Relaxed structures: In2WO6

Films of In2WO6 with (001) faces were cut to different thicknesses. Each has the bulk's composition, and bare surfaces. The in-plane lattice was held at the bulk's, and all atoms relaxed.

The (001) surface of In2WO6 (P42/mnm), 4.8 Å film, relaxed in PBE:
9
Lattice="4.877 0 0 0 4.877 0 0 0 16.1693" pbc="T T F"
In 0 0 6.619
O 1.487 1.487 6.669
O 3.39 3.39 6.669
O 3.805 1.072 8.085
W 2.439 2.439 8.085
O 1.072 3.805 8.085
In 0 0 9.55
O 1.487 1.487 9.5
O 3.39 3.39 9.5

The (001) surface of In2WO6 (P42/mnm), 9.6 Å film, relaxed in PBE:
18
Lattice="4.877 0 0 0 4.877 0 0 0 20.9934" pbc="T T F"
O 1.472 1.472 6.629
O 3.405 3.405 6.629
In 0 0 6.728
W 2.439 2.439 7.939
O 3.801 1.076 8.119
O 1.076 3.801 8.119
O 1.529 1.529 9.466
O 3.348 3.348 9.466
In 0 0 9.794
In 2.439 2.439 11.2
O 3.968 0.909 11.527
O 0.909 3.968 11.527
O 1.362 1.362 12.875
O 3.515 3.515 12.875
W 0 0 13.055
In 2.439 2.439 14.266
O 3.911 0.966 14.365
O 0.966 3.911 14.365

The (001) surface of In2WO6 (P42/mnm), 14.5 Å film, relaxed in PBE:
27
Lattice="4.877 0 0 0 4.877 0 0 0 25.8175" pbc="T T F"
O 1.473 1.473 6.646
O 3.404 3.404 6.646
In 0 0 6.698
W 2.439 2.439 7.968
O 3.805 1.072 8.104
O 1.072 3.805 8.104
O 1.537 1.537 9.49
O 3.34 3.34 9.49
In 0 0 9.729
In 2.439 2.439 11.291
O 3.96 0.917 11.477
O 0.917 3.96 11.477
W 0 0 12.909
O 1.378 1.378 12.909
O 3.499 3.499 12.909
O 3.96 0.917 14.34
O 0.917 3.96 14.34
In 2.439 2.439 14.527
In 0 0 16.089
O 1.537 1.537 16.327
O 3.34 3.34 16.327
O 3.805 1.072 17.713
O 1.072 3.805 17.713
W 2.439 2.439 17.849
In 0 0 19.12
O 1.473 1.473 19.172
O 3.404 3.404 19.172

The (001) surface of In2WO6 (P42/mnm), 19.3 Å film, relaxed in PBE:
36
Lattice="4.877 0 0 0 4.877 0 0 0 30.6417" pbc="T T F"
O 1.473 1.473 6.643
O 3.404 3.404 6.643
In 0 0 6.704
W 2.439 2.439 7.963
O 3.804 1.073 8.108
O 1.073 3.804 8.108
O 1.535 1.535 9.485
O 3.342 3.342 9.485
In 0 0 9.742
In 2.439 2.439 11.272
O 3.96 0.917 11.49
O 0.917 3.96 11.49
W 0 0 12.932
O 1.377 1.377 12.896
O 3.5 3.5 12.896
O 3.963 0.914 14.359
O 0.914 3.963 14.359
In 2.439 2.439 14.467
In 0 0 16.174
O 1.524 1.524 16.283
O 3.353 3.353 16.283
O 3.816 1.061 17.745
W 2.439 2.439 17.709
O 1.061 3.816 17.745
O 1.521 1.521 19.152
O 3.356 3.356 19.152
In 0 0 19.37
In 2.439 2.439 20.899
O 3.973 0.904 21.157
O 0.904 3.973 21.157
O 1.366 1.366 22.534
O 3.511 3.511 22.534
W 0 0 22.679
In 2.439 2.439 23.937
O 3.911 0.966 23.999
O 0.966 3.911 23.999
